Relaxed structures: RuPt2NiAl4

Biaxial strain was applied to RuPt2NiAl4 in the (010) plane. Positive strain is tensile. Indices refer to the conventional cell of the ordered crystal (Cmmm). On the tetragonal axes of the simpler crystal in which Ni and Ru aren't told apart, (010) is of the type {001}. The atoms and the rest of the lattice relaxed, so that the only stress is the imposed one.

RuPt2NiAl4 (Cmmm), relaxed in PBEsol (GPAW):
{"group": "Cmmm", "cell": {"a": 5.731, "b": 12.191, "c": 3.066}, "sites": [["Al", "8p", 0.2441, 0.1165, 0], ["Ni", "2d", 0, 0, 0.5], ["Pt", "4j", 0, 0.2526, 0.5], ["Ru", "2c", 0, 0.5, 0.5]]}

RuPt2NiAl4 (Cmmm), -2% biaxial strain in the (010) plane, relaxed in r2SCAN (VASP):
{"group": "Cmmm", "cell": {"a": 5.624, "b": 12.472, "c": 3.009}, "sites": [["Al", "8p", 0.2442, 0.1159, 0], ["Ni", "2d", 0, 0, 0.5], ["Pt", "4j", 0, 0.253, 0.5], ["Ru", "2c", 0, 0.5, 0.5]]}

RuPt2NiAl4 (Cmmm), -2% biaxial strain in the (010) plane, relaxed in PBEsol (GPAW):
{"group": "Cmmm", "cell": {"a": 5.616, "b": 12.53, "c": 3.005}, "sites": [["Al", "8p", 0.2444, 0.1159, 0], ["Ni", "2d", 0, 0, 0.5], ["Pt", "4j", 0, 0.253, 0.5], ["Ru", "2c", 0, 0.5, 0.5]]}

RuPt2NiAl4 (Cmmm), -1% biaxial strain in the (010) plane, relaxed in r2SCAN (VASP):
{"group": "Cmmm", "cell": {"a": 5.681, "b": 12.316, "c": 3.04}, "sites": [["Al", "8p", 0.2441, 0.1161, 0], ["Ni", "2d", 0, 0, 0.5], ["Pt", "4j", 0, 0.2528, 0.5], ["Ru", "2c", 0, 0.5, 0.5]]}

RuPt2NiAl4 (Cmmm), -1% biaxial strain in the (010) plane, relaxed in PBEsol (GPAW):
{"group": "Cmmm", "cell": {"a": 5.674, "b": 12.358, "c": 3.036}, "sites": [["Al", "8p", 0.2442, 0.1162, 0], ["Ni", "2d", 0, 0, 0.5], ["Pt", "4j", 0, 0.2529, 0.5], ["Ru", "2c", 0, 0.5, 0.5]]}

RuPt2NiAl4 (Cmmm), +1% biaxial strain in the (010) plane, relaxed in r2SCAN (VASP):
{"group": "Cmmm", "cell": {"a": 5.796, "b": 11.971, "c": 3.101}, "sites": [["Al", "8p", 0.2444, 0.1171, 0], ["Ni", "2d", 0, 0, 0.5], ["Pt", "4j", 0, 0.2514, 0.5], ["Ru", "2c", 0, 0.5, 0.5]]}

RuPt2NiAl4 (Cmmm), +1% biaxial strain in the (010) plane, relaxed in PBEsol (GPAW):
{"group": "Cmmm", "cell": {"a": 5.788, "b": 12.004, "c": 3.097}, "sites": [["Al", "8p", 0.2444, 0.1171, 0], ["Ni", "2d", 0, 0, 0.5], ["Pt", "4j", 0, 0.2518, 0.5], ["Ru", "2c", 0, 0.5, 0.5]]}

RuPt2NiAl4 (Cmmm), +2% biaxial strain in the (010) plane, relaxed in r2SCAN (VASP):
{"group": "Cmmm", "cell": {"a": 5.853, "b": 11.762, "c": 3.132}, "sites": [["Al", "8p", 0.2452, 0.1178, 0], ["Ni", "2d", 0, 0, 0.5], ["Pt", "4j", 0, 0.2496, 0.5], ["Ru", "2c", 0, 0.5, 0.5]]}

RuPt2NiAl4 (Cmmm), +2% biaxial strain in the (010) plane, relaxed in PBEsol (GPAW):
{"group": "Cmmm", "cell": {"a": 5.845, "b": 11.795, "c": 3.128}, "sites": [["Al", "8p", 0.2451, 0.1177, 0], ["Ni", "2d", 0, 0, 0.5], ["Pt", "4j", 0, 0.2502, 0.5], ["Ru", "2c", 0, 0.5, 0.5]]}

RuPt2NiAl4 (Cmmm), +2% biaxial strain in the (010) plane, other dimensions held, relaxed in r2SCAN (VASP):
{"group": "Cmmm", "cell": {"a": 5.853, "b": 12.153, "c": 3.132}, "sites": [["Al", "8p", 0.2452, 0.1172, 0], ["Ni", "2d", 0, 0, 0.5], ["Pt", "4j", 0, 0.2515, 0.5], ["Ru", "2c", 0, 0.5, 0.5]]}

RuPt2NiAl4 (Cmmm), +2% biaxial strain in the (010) plane, other dimensions held, relaxed in PBEsol (GPAW):
{"group": "Cmmm", "cell": {"a": 5.845, "b": 12.19, "c": 3.128}, "sites": [["Al", "8p", 0.2452, 0.1172, 0], ["Ni", "2d", 0, 0, 0.5], ["Pt", "4j", 0, 0.2518, 0.5], ["Ru", "2c", 0, 0.5, 0.5]]}
